Relaxed structures: TiO2

In TiO2, one O atom in 24 (2-fold site) was replaced by N, F or Cl. All runs used one cell of 36 atoms, in which the atoms and the lattice relaxed.

TiO2 (I4/m), relaxed in r2SCAN:
{"group": "I4/m", "cell": {"a": 8.698, "c": 3.762}, "sites": [["O", "8h", 0.001, 0.6512, 0.5], ["O", "8h", 0.1595, 0.8392, 0], ["Ti", "8h", 0.0024, 0.2911, 0]]}

TiO2 (I4/m), relaxed in r2SCAN+D3(BJ)-ATM:
{"group": "I4/m", "cell": {"a": 8.68, "c": 3.758}, "sites": [["O", "8h", 0.0008, 0.6512, 0.5], ["O", "8h", 0.1597, 0.8391, 0], ["Ti", "8h", 0.0021, 0.2913, 0]]}

N substituting for O (2-fold site) in TiO2 (I4/m), 1 in 24, spin-polarized, relaxed in r2SCAN:
36
Lattice="-4.3694 4.3696 -5.6532 4.3438 4.344 5.6532 4.3694 -4.3696 -5.6532" pbc="T T T"
O 1.383 1.388 -7.577
O 1.409 -1.404 -7.549
Ti 2.536 0.004 -7.541
Ti -0.012 2.537 -7.541
O 3.021 -0.008 -5.658
O 0 3.021 -5.658
O 2.958 2.954 -5.694
Ti 4.357 -1.833 -5.65
O -2.96 2.965 -5.642
O 1.354 -1.341 -3.769
O 4.346 -1.32 -3.769
Ti 2.552 0.029 -3.769
O 4.319 1.32 -3.769
O -1.345 1.351 -3.769
O 1.41 1.413 -3.769
Ti 0.016 2.552 -3.769
O -1.321 4.341 -3.769
O 1.318 4.321 -3.769
O 3.021 -0.008 -1.88
O 5.642 0.002 -1.876
Ti 4.354 1.809 -1.867
O 0 3.021 -1.879
Ti 1.809 4.339 -1.867
O -0.004 5.642 -1.876
O 2.935 5.749 -1.898
O 2.958 2.954 -1.843
Ti 2.536 0.004 0.003
Ti 6.178 -0.031 -0.018
O 4.365 1.272 -0.008
O 1.383 1.388 0.039
O 7.304 1.379 0.014
O 1.273 4.372 -0.009
Ti -0.015 6.179 -0.018
Ti 4.409 1.766 1.884
N 2.959 2.955 1.884
Ti 1.766 4.397 1.884

N substituting for O (2-fold site) in TiO2 (I4/m), 1 in 24, spin-polarized, relaxed in PBEsol:
36
Lattice="-4.3488 4.349 -5.6532 4.3268 4.3269 5.6532 4.3488 -4.349 -5.6532" pbc="T T T"
O 1.379 1.391 -7.575
O 1.414 -1.399 -7.55
Ti 2.537 0.016 -7.54
Ti -0.02 2.538 -7.54
Ti 4.328 -1.811 -5.651
O 3.01 -0.012 -5.657
O 2.946 2.936 -5.693
O 0.002 3.009 -5.658
Ti 1.795 4.313 -5.669
O -2.935 2.95 -5.641
O 1.338 -1.321 -3.769
O 4.323 -1.312 -3.769
Ti 2.552 0.036 -3.769
O -1.33 1.33 -3.769
O 4.299 1.318 -3.769
O 1.404 1.413 -3.769
Ti 0.009 2.553 -3.769
O -1.313 4.316 -3.769
O 1.316 4.302 -3.769
O 3.01 -0.012 -1.881
O 5.617 0.005 -1.875
Ti 4.349 1.796 -1.868
O 0.002 3.008 -1.88
Ti 1.795 4.313 -1.868
O -0.008 5.616 -1.876
O 2.916 5.729 -1.899
O 2.946 2.936 -1.844
Ti 2.537 0.016 0.002
O 4.341 1.267 -0.009
O 1.379 1.391 0.038
O 7.265 1.38 0.015
O 1.268 4.353 -0.009
Ti 0 6.144 -0.016
Ti 4.387 1.755 1.884
N 2.943 2.933 1.884
Ti 1.755 4.36 1.884

F substituting for O (2-fold site) in TiO2 (I4/m), 1 in 24, relaxed in r2SCAN:
36
Lattice="-4.3302 4.3304 -5.6929 4.3391 4.3393 5.6929 4.3302 -4.3304 -5.6929" pbc="T T T"
Ti 2.532 -0.001 -7.588
O 1.402 1.403 -7.606
Ti -0.001 2.532 -7.588
Ti 4.329 -1.798 -5.695
O 3.031 0.009 -5.688
O 2.948 2.949 -5.673
O 0.009 3.032 -5.687
Ti -1.798 4.329 -5.695
O 4.315 -1.305 -3.795
Ti 2.538 0.003 -3.795
O 4.384 1.306 -3.795
O 1.413 1.413 -3.795
Ti 0.004 2.537 -3.795
O -1.304 4.317 -3.795
O 1.308 4.385 -3.795
O 3.031 0.009 -1.902
O 5.658 -0.006 -1.902
Ti 4.334 1.809 -1.872
O 2.948 2.949 -1.918
O 5.731 2.946 -1.889
O 0.009 3.032 -1.903
Ti 1.808 4.334 -1.872
O -0.005 5.659 -1.901
O 2.946 5.731 -1.886
Ti 6.139 0.004 -0.026
O 4.325 1.329 0.004
O 1.402 1.403 0.015
O 7.276 1.4 -0.012
O 1.328 4.324 0.004
Ti 0.004 6.14 -0.025
O 1.4 7.276 -0.008
Ti 4.446 1.686 1.898
F 2.899 2.899 1.898
O 5.669 2.977 1.898
Ti 1.686 4.446 1.898
O 2.978 5.668 1.898

F substituting for O (2-fold site) in TiO2 (I4/m), 1 in 24, relaxed in PBEsol:
36
Lattice="-4.312 4.3119 -5.6926 4.321 4.3209 5.6926 4.312 -4.3119 -5.6926" pbc="T T T"
Ti 2.53 -0.002 -7.588
O 1.401 1.401 -7.604
Ti -0.002 2.53 -7.588
Ti 4.31 -1.782 -5.695
O 3.02 0.008 -5.688
O 2.93 2.93 -5.675
O 0.008 3.02 -5.688
Ti -1.782 4.31 -5.695
O 4.301 -1.3 -3.795
Ti 2.539 0.004 -3.795
O 4.359 1.303 -3.795
O 1.406 1.406 -3.795
Ti 0.004 2.539 -3.795
O -1.3 4.3 -3.795
O 1.303 4.359 -3.795
O 3.02 0.008 -1.902
O 5.635 -0.004 -1.902
Ti 4.316 1.791 -1.872
O 2.93 2.93 -1.915
O 5.709 2.929 -1.887
O 0.008 3.02 -1.902
Ti 1.791 4.315 -1.872
O -0.004 5.635 -1.903
O 2.929 5.709 -1.888
Ti 6.103 0.003 -0.026
O 4.308 1.323 0.005
O 1.401 1.401 0.014
O 7.241 1.397 -0.009
O 1.323 4.308 0.005
Ti 0.004 6.103 -0.026
O 1.397 7.241 -0.01
Ti 4.427 1.672 1.898
F 2.89 2.89 1.898
O 5.655 2.956 1.898
Ti 1.672 4.427 1.898
O 2.956 5.656 1.898

Cl substituting for O (2-fold site) in TiO2 (I4/m), 1 in 24, relaxed in r2SCAN:
{"group": "Fmm2", "cell": {"a": 11.33, "b": 12.698, "c": 12.188}, "sites": [["Cl", "4a", 0, 0, 0.8087], ["O", "4a", 0, 0, 0.5199], ["O", "8c", 0, 0.166, 0.3419], ["O", "8c", 0, 0.177, 0.6635], ["O", "8c", 0, 0.1793, 0.9908], ["O", "8d", 0.16, 0, 0.0108], ["O", "8d", 0.1757, 0, 0.3261], ["O", "16e", 0.1653, 0.1797, 0.8423], ["O", "16e", 0.1684, 0.1688, 0.4901], ["O", "16e", 0.1691, 0.1596, 0.1676], ["Ti", "8c", 0, 0.1432, 0.5194], ["Ti", "8c", 0, 0.1812, 0.8095], ["Ti", "16e", 0.1651, 0.1423, 0.0216], ["Ti", "16e", 0.1743, 0.1415, 0.3152]]}

Cl substituting for O (2-fold site) in TiO2 (I4/m), 1 in 24, relaxed in PBEsol:
{"group": "Fmm2", "cell": {"a": 11.337, "b": 12.606, "c": 12.148}, "sites": [["Cl", "4a", 0, 0, 0.8136], ["O", "4a", 0, 0, 0.5181], ["O", "8c", 0, 0.1654, 0.3419], ["O", "8c", 0, 0.1757, 0.6636], ["O", "8c", 0, 0.1795, 0.9909], ["O", "8d", 0.1608, 0, 0.0106], ["O", "8d", 0.176, 0, 0.3264], ["O", "16e", 0.1653, 0.1798, 0.842], ["O", "16e", 0.1683, 0.1698, 0.4903], ["O", "16e", 0.1687, 0.1604, 0.1676], ["Ti", "8c", 0, 0.1439, 0.5184], ["Ti", "8c", 0, 0.1812, 0.8097], ["Ti", "16e", 0.1652, 0.1434, 0.021], ["Ti", "16e", 0.1741, 0.1424, 0.3154]]}

Cl substituting for O (2-fold site) in TiO2 (I4/m), 1 in 24, relaxed in r2SCAN+D3(BJ)-ATM:
{"group": "Fmm2", "cell": {"a": 11.318, "b": 12.662, "c": 12.163}, "sites": [["Cl", "4a", 0, 0, 0.8078], ["O", "4a", 0, 0, 0.5203], ["O", "8c", 0, 0.1656, 0.342], ["O", "8c", 0, 0.1776, 0.6635], ["O", "8c", 0, 0.1792, 0.9907], ["O", "8d", 0.1599, 0, 0.0105], ["O", "8d", 0.1758, 0, 0.3264], ["O", "16e", 0.1653, 0.1798, 0.8423], ["O", "16e", 0.1683, 0.1691, 0.4904], ["O", "16e", 0.1691, 0.1597, 0.1676], ["Ti", "8c", 0, 0.1434, 0.5194], ["Ti", "8c", 0, 0.1813, 0.8096], ["Ti", "16e", 0.1651, 0.1426, 0.0215], ["Ti", "16e", 0.1742, 0.1417, 0.3153]]}
